Monoclinic Y2NaAgS4 from first principles

This crystal was derived from YAgS2 (P2/m) by replacing 50% of the Ag by Na in an ordered pattern.

How was it computed?
r2SCAN: meta-GGA DFT (our DFT code), gave the structure
HSE06: hybrid DFT (our DFT code), at the r2SCAN geometry
PBEsol: plane-wave DFT (our DFT code), relaxed for itself

Computing times, on virtual CPUs of a shared AMD EPYC server
Method | k-points | One run
r2SCAN (our DFT code) | 4×6×4 | 56 s on 1 CPU
PBEsol (our DFT code) | 4×6×4 | 37 s on 1 CPU
SCAN (GPAW) | 4×6×4 | not given
TASK (VASP) | 4×6×4 | not given
HSE06 (our DFT code) | 2×4×2 | 45 s on 1 CPU
HISS+SOC (our DFT code) | 2×4×2 | 2.8 min on 2 CPUs
One run is the wall time to compute the 8-atom cell from scratch, at fixed geometry with those k-points, plus any analysis of its bands, orbitals and charges, which differs between methods.

A machine-learned potential finds that this structure, once disturbed, distorts and gains at least 26 meV per atom. The formation energy's elemental references include the S8 molecule.

What does the calculation predict?
Property | Method and value
Band gap (eV) | r2SCAN gives 2.57, HSE06 gives 3.19, PBEsol gives 2.03
Formation energy (eV/atom) | r2SCAN gives −1.833, PBEsol gives −1.595
Volume per atom (Å³) | r2SCAN gives 23.60, PBEsol gives 22.70
Mean static permittivity | r2SCAN gives 14.6, PBEsol gives 16.2

In r2SCAN the gap is indirect; the valence edge is mainly S p; the conduction edge is mainly Y d.

What is known of its stability?
At 0 K, r2SCAN finds no imaginary vibration at the zone centre, though PBEsol finds it unstable against strain.

Where are the atoms?
data_Y2NaAgS4
_symmetry_space_group_name_H-M 'Pm'
_symmetry_Int_Tables_number 6
_cell_length_a 6.892
_cell_length_b 3.998
_cell_length_c 6.912
_cell_angle_alpha 90
_cell_angle_beta 97.52
_cell_angle_gamma 90
loop_
_atom_site_label
_atom_site_fract_x
_atom_site_fract_y
_atom_site_fract_z
S1 0.2214 0 0.3542
S2 0.7906 0 0.6291
S3 0.2078 0.5 0.8578
S4 0.7646 0.5 0.1293
Y1 0.9953 0 0.9964
Y2 0 0.5 0.4913
Na1 0.448 0 0.7614
Ag1 0.5723 0 0.2805